Relaxed structures: InGaNAs

Biaxial strain was applied to InGaNAs in the (0001) plane. Positive strain is tensile. Indices refer to the conventional cell of the ordered crystal (P3m1). The atoms and the rest of the lattice relaxed, so that the only stress is the imposed one.

InGaNAs (P3m1), relaxed in PBEsol (VASP):
{"group": "P3m1", "cell": {"a": 3.755, "c": 18.526}, "sites": [["As", "1a", 0, 0, 0.3853], ["As", "1b", "1/3", "2/3", 0.1757], ["As", "1b", "1/3", "2/3", 0.5676], ["Ga", "1a", 0, 0, 0.1223], ["Ga", "1a", 0, 0, 0.5169], ["Ga", "1a", 0, 0, 0.8441], ["In", "1b", "1/3", "2/3", 0.315], ["In", "1b", "1/3", "2/3", 0.7123], ["In", "1b", "1/3", "2/3", 0.9847], ["N", "1a", 0, 0, 0.0176], ["N", "1a", 0, 0, 0.7402], ["N", "1b", "1/3", "2/3", 0.8672]]}

InGaNAs (P3m1), -1% biaxial strain in the (0001) plane, relaxed in PBEsol (VASP):
{"group": "P3m1", "cell": {"a": 3.719, "c": 18.642}, "sites": [["As", "1a", 0, 0, 0.3856], ["As", "1b", "1/3", "2/3", 0.1763], ["As", "1b", "1/3", "2/3", 0.5678], ["Ga", "1a", 0, 0, 0.1223], ["Ga", "1a", 0, 0, 0.5161], ["Ga", "1a", 0, 0, 0.844], ["In", "1b", "1/3", "2/3", 0.3144], ["In", "1b", "1/3", "2/3", 0.7112], ["In", "1b", "1/3", "2/3", 0.9846], ["N", "1a", 0, 0, 0.0184], ["N", "1a", 0, 0, 0.7405], ["N", "1b", "1/3", "2/3", 0.8679]]}

InGaNAs (P3m1), +1% biaxial strain in the (0001) plane, relaxed in PBEsol (VASP):
{"group": "P3m1", "cell": {"a": 3.794, "c": 18.395}, "sites": [["As", "1a", 0, 0, 0.3849], ["As", "1b", "1/3", "2/3", 0.1751], ["As", "1b", "1/3", "2/3", 0.5676], ["Ga", "1a", 0, 0, 0.1223], ["Ga", "1a", 0, 0, 0.5178], ["Ga", "1a", 0, 0, 0.8443], ["In", "1b", "1/3", "2/3", 0.3157], ["In", "1b", "1/3", "2/3", 0.7136], ["In", "1b", "1/3", "2/3", 0.9847], ["N", "1a", 0, 0, 0.0166], ["N", "1a", 0, 0, 0.74], ["N", "1b", "1/3", "2/3", 0.8664]]}

InGaNAs (P3m1), +2% biaxial strain in the (0001) plane, relaxed in PBEsol (VASP):
{"group": "P3m1", "cell": {"a": 3.831, "c": 18.262}, "sites": [["As", "1a", 0, 0, 0.3846], ["As", "1b", "1/3", "2/3", 0.1743], ["As", "1b", "1/3", "2/3", 0.5678], ["Ga", "1a", 0, 0, 0.1221], ["Ga", "1a", 0, 0, 0.5188], ["Ga", "1a", 0, 0, 0.8446], ["In", "1b", "1/3", "2/3", 0.3163], ["In", "1b", "1/3", "2/3", 0.7151], ["In", "1b", "1/3", "2/3", 0.9847], ["N", "1a", 0, 0, 0.0154], ["N", "1a", 0, 0, 0.7399], ["N", "1b", "1/3", "2/3", 0.8655]]}

InGaNAs (P3m1), +2% biaxial strain in the (0001) plane, other dimensions held, relaxed in PBEsol (VASP):
{"group": "P3m1", "cell": {"a": 3.831, "c": 18.515}, "sites": [["As", "1a", 0, 0, 0.3844], ["As", "1b", "1/3", "2/3", 0.1748], ["As", "1b", "1/3", "2/3", 0.5673], ["Ga", "1a", 0, 0, 0.1223], ["Ga", "1a", 0, 0, 0.5179], ["Ga", "1a", 0, 0, 0.8442], ["In", "1b", "1/3", "2/3", 0.3158], ["In", "1b", "1/3", "2/3", 0.714], ["In", "1b", "1/3", "2/3", 0.9847], ["N", "1a", 0, 0, 0.0169], ["N", "1a", 0, 0, 0.7403], ["N", "1b", "1/3", "2/3", 0.8667]]}
